Magnetic moments of LaCoNi8In2 (P4/mbm)

The starting structure is that of LaNi9In2 (P4/mbm), with the Ni on one of its sites replaced by Co.

VASP relaxed the atoms and the lattice in PBE, with PBE PAW potentials (Co, Ni_pv, In_d, La), a 520 eV cutoff, Gaussian smearing of 0.1 eV and 3×3×6 k-points along the computed cell's own vectors. The spins are collinear and spin–orbit coupling is left out, so no moment has an orbital part. An atom's moment is the part within a sphere round it, so the atoms' moments needn't add up to the cell's. In a test, such moments on V to Ni lay typically 0.2 to 0.4 μB from measured ordered moments. In a test, a search of spin orders like the one below ended with antiparallel spins for three in four known antiferromagnets, and with parallel ones for seven in eight ferromagnets.

Computing times, on virtual CPUs of a shared Intel Xeon server
Method | k-points | Work | Runs | Total CPU time
PBE (VASP) | 3×3×6 | 1 cell of 24 atoms, relaxed | 3 | 3.3 h
A total includes any relaxation, mostly from another method's geometry, and further runs for band edges, spin states, other properties or references, whose cells and meshes can differ.

The PBE formation energy is against the pure elements, each relaxed by the same method, and has no fitted corrections. In a test on known compounds, such values lay typically 0.05 eV per atom from measured enthalpies, and over 0.18 in one case of ten. It doesn't show whether the crystal is stable against other compounds.

The crystal is tetragonal (P4/mbm). Its 24-atom cell in extended XYZ format, in Å:
24
Lattice="8.3244 0 0 0 8.3244 0 0 0 4.8632" pbc="T T T"
Co 4.162 0 2.432
Co 0 4.162 2.432
Ni 5.917 4.715 2.432
Ni 2.407 3.61 2.432
Ni 1.755 7.772 2.432
Ni 6.57 0.552 2.432
Ni 3.61 5.917 2.432
Ni 4.715 2.407 2.432
Ni 0.552 1.755 2.432
Ni 7.772 6.57 2.432
Ni 6.87 2.708 3.641
Ni 1.454 5.616 3.641
Ni 2.708 1.454 3.641
Ni 5.616 6.87 3.641
Ni 1.454 5.616 1.223
Ni 6.87 2.708 1.223
Ni 5.616 6.87 1.223
Ni 2.708 1.454 1.223
In 5.196 1.033 0
In 3.129 7.291 0
In 1.033 3.129 0
In 7.291 5.196 0
La 4.162 4.162 0
La 0 0 0

Spin moments in μB, in the same order of atoms:
PBE: 1.24 1.24 0.32 0.32 0.32 0.32 0.32 0.32 0.32 0.32 0.31 0.31 0.31 0.31 0.31 0.31 0.31 0.31 −0.02 −0.02 −0.02 −0.02 −0.06 −0.06

Net spin moment of the 24-atom cell: PBE gives 6.83 μB
Formation energy: PBE gives −0.189 eV/atom
Volume: PBE gives 14.04 Å³ per atom

In PBE the state given has parallel spins, and no gap or one of under 0.1 eV. Its spins started with sizes of 2.5 μB on Co and 1.5 μB on Ni. The crystal was first relaxed from a start with parallel spins, and one other pattern of signs was then tried at that geometry. The first state is the one given. The other had antiparallel spins that cancel, and lay 68 meV per atom of Co above it. An order that wasn't tried may lie lower. The relaxation kept the symmetry of the atoms and their starting spins. Any distortions of under 0.02 Å were then averaged out.